Relaxed structures: PbMg2I6

In PbMg2I6, a fraction x of the I atoms was replaced by Br. Every composition used one cell of 18 atoms with 12 of these sites, and the atoms and the lattice relaxed.

PbMg2I6 (Cm), relaxed in PBE+D3(BJ) (VASP):
{"group": "Cm", "cell": {"a": 7.319, "b": 4.232, "c": 21.066, "beta": 96.65}, "sites": [["I", "2a", 0.1354, 0, 0.4059], ["I", "2a", 0.1426, 0.5, 0.9276], ["I", "2a", 0.2498, 0.5, 0.2493], ["I", "2a", 0.2549, 0, 0.7654], ["I", "2a", 0.356, 0.5, 0.5676], ["I", "2a", 0.3613, 0, 0.0842], ["Mg", "2a", 0.002, 0, 0.0059], ["Mg", "2a", 0.4426, 0, 0.3276], ["Pb", "2a", 0.0554, 0.5, 0.6665]]}

PbMg2Br6 (Cm), relaxed in PBE+D3(BJ) (VASP):
{"group": "Cm", "cell": {"a": 6.85, "b": 3.957, "c": 19.391, "beta": 96.77}, "sites": [["Br", "2a", 0.1391, 0.5, 0.9168], ["Br", "2a", 0.1446, 0, 0.4344], ["Br", "2a", 0.2441, 0.5, 0.2323], ["Br", "2a", 0.2499, 0, 0.7498], ["Br", "2a", 0.3563, 0, 0.0683], ["Br", "2a", 0.3659, 0.5, 0.5983], ["Mg", "2a", 0.0579, 0.5, 0.6741], ["Mg", "2a", 0.4977, 0.5, 0.9925], ["Pb", "2a", 0.4444, 0, 0.3334]]}
